Relaxed structures: LaPb

Films of LaPb with (001) faces were cut to different thicknesses. Each has the bulk's composition, and bare surfaces. The in-plane lattice was held at the bulk's, and all atoms relaxed.

LaPb (I41/amd), relaxed in r2SCAN (our DFT code):
{"group": "I4_1/amd", "origin": 2, "cell": {"a": 4.748, "c": 11.473}, "sites": [["La", "4a", 0, 0.25, 0.875], ["Pb", "4b", 0, 0.25, 0.375]]}

The (001) surface of LaPb (I41/amd), 5.5 Å film, relaxed in r2SCAN (our DFT code):
4
Lattice="4.7483 0 0 0 4.7483 0 0 0 15.759" pbc="T T F"
La 2.374 0 6.361
Pb 0 2.374 6.651
Pb 0 0 9.108
La 2.374 2.374 9.398

The (001) surface of LaPb (I41/amd), 5.5 Å film, relaxed in PBEsol (Quantum ESPRESSO):
4
Lattice="4.7052 0 0 0 4.7052 0 0 0 15.759" pbc="T T F"
La 2.353 0 6.387
Pb 0 2.353 6.689
Pb 0 0 9.07
La 2.353 2.353 9.372

The (001) surface of LaPb (I41/amd), 11.0 Å film, relaxed in r2SCAN (our DFT code):
8
Lattice="4.7483 0 0 0 4.7483 0 0 0 21.277" pbc="T T F"
La 2.374 0 6.327
Pb 0 2.374 6.469
Pb 0 0 9.061
La 2.374 2.374 9.261
La 0 2.374 12.016
Pb 2.374 0 12.216
Pb 2.374 2.374 14.808
La 0 0 14.95

The (001) surface of LaPb (I41/amd), 11.0 Å film, relaxed in PBEsol (Quantum ESPRESSO):
8
Lattice="4.7052 0 0 0 4.7052 0 0 0 21.277" pbc="T T F"
La 2.353 0 6.503
Pb 0 2.353 6.657
Pb 0 0 9.161
La 2.353 2.353 9.328
La 0 2.353 11.949
Pb 2.353 0 12.116
Pb 2.353 2.353 14.62
La 0 0 14.774

The (001) surface of LaPb (I41/amd), 16.6 Å film, relaxed in r2SCAN (our DFT code):
12
Lattice="4.7483 0 0 0 4.7483 0 0 0 26.795" pbc="T T F"
La 2.374 0 6.167
Pb 0 2.374 6.369
Pb 0 0 9.003
La 2.374 2.374 9.125
Pb 2.374 0 11.971
La 0 2.374 11.966
La 0 0 14.829
Pb 2.374 2.374 14.824
La 2.374 0 17.669
Pb 0 2.374 17.792
Pb 0 0 20.426
La 2.374 2.374 20.628

The (001) surface of LaPb (I41/amd), 16.6 Å film, relaxed in PBEsol (Quantum ESPRESSO):
12
Lattice="4.7052 0 0 0 4.7052 0 0 0 26.795" pbc="T T F"
La 2.353 0 6.446
Pb 0 2.353 6.657
Pb 0 0 9.179
La 2.353 2.353 9.317
La 0 2.353 12.017
Pb 2.353 0 12.054
Pb 2.353 2.353 14.741
La 0 0 14.778
La 2.353 0 17.478
Pb 0 2.353 17.616
Pb 0 0 20.138
La 2.353 2.353 20.349

The (001) surface of LaPb (I41/amd), 22.1 Å film, relaxed in r2SCAN (our DFT code):
16
Lattice="4.7483 0 0 0 4.7483 0 0 0 32.313" pbc="T T F"
La 2.374 0 6.047
Pb 0 2.374 6.252
Pb 0 0 8.834
La 2.374 2.374 9.015
La 0 2.374 11.819
Pb 2.374 0 11.874
La 0 0 14.665
Pb 2.374 2.374 14.835
Pb 0 2.374 17.478
La 2.374 0 17.648
Pb 0 0 20.439
La 2.374 2.374 20.494
La 0 2.374 23.298
Pb 2.374 0 23.479
Pb 2.374 2.374 26.061
La 0 0 26.266

The (001) surface of LaPb (I41/amd), 22.1 Å film, relaxed in PBEsol (Quantum ESPRESSO):
16
Lattice="4.7052 0 0 0 4.7052 0 0 0 32.313" pbc="T T F"
La 2.353 0 6.433
Pb 0 2.353 6.64
Pb 0 0 9.149
La 2.353 2.353 9.296
Pb 2.353 0 12.039
La 0 2.353 11.983
La 0 0 14.724
Pb 2.353 2.353 14.856
Pb 0 2.353 17.457
La 2.353 0 17.589
Pb 0 0 20.274
La 2.353 2.353 20.33
La 0 2.353 23.017
Pb 2.353 0 23.164
Pb 2.353 2.353 25.673
La 0 0 25.88
